Trigonal ZnCd4S2Se3 from first principles

ZnCd4S2Se3 was built from MgCd4S2Se3 (R3m; itself made from CdSe by substitution) by replacing Mg by Zn.

The geometry is from r2SCAN (our DFT code, 500 eV cutoff) under symmetry constraints. Single-point runs followed with the hybrid HSE06 (VASP) and the hybrid DSH+SOC (our DFT code). Values from PBEsol (our DFT code) follow a separate relaxation.

Computing times, on virtual CPUs of a shared AMD EPYC server
Method | k-points | One run
r2SCAN (our DFT code) | 7×7×7 | 3.1 min on 1 CPU
PBEsol (our DFT code) | 7×7×7 | 1.9 min on 1 CPU
MS-PBEl (VASP) | 7×7×7 | not given
r2SCAN+D3(BJ)-ATM (our DFT code) | 7×7×7 | 1.8 min on 1 CPU
HSE06 (VASP) | 4×4×4 | not given
DSH+SOC (our DFT code) | 4×4×4 | 6 min on 12 CPUs
One run is the wall time to compute the 10-atom cell from scratch, at fixed geometry with those k-points, plus any analysis of its bands, orbitals and charges, which differs between methods. One run of DSH+SOC (our DFT code) leaves out the run for its permittivity.

The formation energy's elemental references include the S8 molecule. DSH is the doubly screened hybrid on PBE, with full exact exchange at short range, a share 1/ε∞ at long range, and a range that follows from the valence electrons' density. By the cell's electronic permittivity in r2SCAN, 1/ε∞ is 16.2%.

Band gap (eV): r2SCAN gives 1.05, HSE06 gives 1.57, PBEsol gives 0.51, DSH+SOC gives 1.83
Formation energy (eV/atom): r2SCAN gives −0.773, PBEsol gives −0.590
Volume per atom (Å³): r2SCAN gives 26.20, PBEsol gives 25.56
Harmonic-mean electron mass (m_e): r2SCAN gives 0.122, PBEsol gives 0.075
Harmonic-mean hole mass (m_e): r2SCAN gives 0.32, PBEsol gives 0.20
Highest TO phonon at Γ (cm⁻¹): r2SCAN gives 295, PBEsol gives 291

In r2SCAN the gap is direct; the valence edge is mainly Se p.

At 0 K, r2SCAN finds no imaginary vibration at the zone centre.

data_ZnCd4S2Se3
_symmetry_space_group_name_H-M 'R3m'
_symmetry_Int_Tables_number 160
_cell_length_a 4.183
_cell_length_b 4.183
_cell_length_c 51.875
_cell_angle_alpha 90
_cell_angle_beta 90
_cell_angle_gamma 120
loop_
_atom_site_label
_atom_site_fract_x
_atom_site_fract_y
_atom_site_fract_z
Zn1 0 0 0.2008
S1 0 0 0.7522
S2 0 0 0.546
Se1 0 0 0.3517
Se2 0 0 0.1537
Se3 0 0 0.948
Cd1 0 0 0.9988
Cd2 0 0 0.4027
Cd3 0 0 0.8011
Cd4 0 0 0.5949

Zn has 3 S at 2.49 and 1 Se at 2.44 Å.